Crystal record: Ba3SnTe4 (Pm-3m)

Ba3SnTe4 was built from SnTe (Fm-3m) by replacing 75% of the Sn by Ba in an ordered pattern.

Quantum ESPRESSO relaxed the cell in PBEsol, with GBRV 1.5 ultrasoft PBEsol pseudopotentials, cutoffs of 60 Ry for the orbitals and 480 Ry for the density, and Gaussian smearing of 0.02 eV. That geometry also served for the hybrid HSE06 (VASP). A copy was also relaxed with the machine-learned potential PET-OMAD-S.

Computing times, on virtual CPUs of a shared AMD EPYC server
Method | k-points | One run
PBEsol (Quantum ESPRESSO) | 4×4×4 | 2.6 min on 4 CPUs
r2SCAN (VASP) | 4×4×4 | not given
MS-PBEl (VASP) | 4×4×4 | not given
M08-HX (VASP) | 2×2×2 | not given
HSE06 (VASP) | 2×2×2 | not given
PET-OMAD-S | n/a | 1.2 s on 1 CPU
One run is the wall time to compute the 8-atom cell from scratch, at fixed geometry with those k-points, plus any analysis of its bands, orbitals and charges, which differs between methods.

A machine-learned potential finds that this structure, once disturbed, distorts and gains at least 42 meV per atom. Spin-orbit coupling is left out of the properties listed below, though the crystal holds Te.

The crystal is cubic, Pm-3m (No. 221), with a = 6.822 Å. Its sites are Ba 3d (0, 0, 1/2); Sn 1b (1/2, 1/2, 1/2); Te 3c (0, 1/2, 1/2), 1a (0, 0, 0). Ba has 6 Te at 3.41 Å; Sn has 6 Te at 3.41 Å.

At 0 K, PBEsol finds it unstable, with imaginary vibration at the zone centre (down to 83i cm⁻¹).

Property | PBEsol | HSE06 | PET-OMAD-S
Band gap (eV) | 0.91 | 1.32 | n/a
Formation energy (eV/atom) | −1.336 | n/a | −1.338
Volume per atom (Å³) | 39.69 | n/a | 39.47
Bulk modulus (GPa) | 34 | n/a | 34

In PBEsol the gap is direct in this ordered cell; the valence edge is mainly Te p and Sn s; the conduction edge is mainly Sn p. M08-HX typically makes a semiconductor's gap 2.1 eV too wide. The hybrid M08-HX in the program VASP disagrees on the band gap, giving 3.92 eV.